Crystal record: Ga4AlIn3Sb8 (P3m1)

Ga4AlIn3Sb8 was modelled from GaAlAs2 (P3m1; itself made from GaAs by substitution) by replacing As by Sb, then replacing 75% of the Al by In in an ordered pattern.

The geometry is from PBE (VASP, 450 eV cutoff) under symmetry constraints. Values from the machine-learned potential MACE-MPA-0 follow a separate relaxation.

Computing times, on virtual CPUs of a shared server
Method | k-points | One run
PBE (VASP) | 3×3×3 | 5.6 min on 1 CPU
MACE-MPA-0 | n/a | under 1 s on 1 CPU
One run is the wall time to compute the 16-atom cell from scratch, at fixed geometry with those k-points, plus any analysis of its bands, orbitals and charges, which differs between methods.

data_Ga4AlIn3Sb8
_symmetry_space_group_name_H-M 'P3m1'
_symmetry_Int_Tables_number 156
_cell_length_a 8.991
_cell_length_b 8.991
_cell_length_c 7.415
_cell_angle_alpha 90
_cell_angle_beta 90
_cell_angle_gamma 120
loop_
_atom_site_label
_atom_site_fract_x
_atom_site_fract_y
_atom_site_fract_z
In1 0.5007 0.0014 0.5022
Al1 0 0 0.4991
Ga1 0.3293 0.1647 0.9996
Ga2 0.3333 0.6667 0.9988
Sb1 0.3203 0.1602 0.3648
Sb2 0.3333 0.6667 0.3612
Sb3 0.5005 0.0011 0.8882
Sb4 0 0 0.8683

Al has 4 Sb at 2.69 to 2.74 Å; In has 4 Sb at 2.81 to 2.86 Å; Ga has 4 Sb at 2.69 to 2.74 Å.

Property | PBE | MACE-MPA-0
Formation energy (eV/atom) | −0.115 | −0.142
Volume per atom (Å³) | 32.45 | 32.07
Bulk modulus (GPa) | n/a | 46

It has no band gap in PBE.

At 0 K, MACE-MPA-0 finds no imaginary vibration at the zone centre.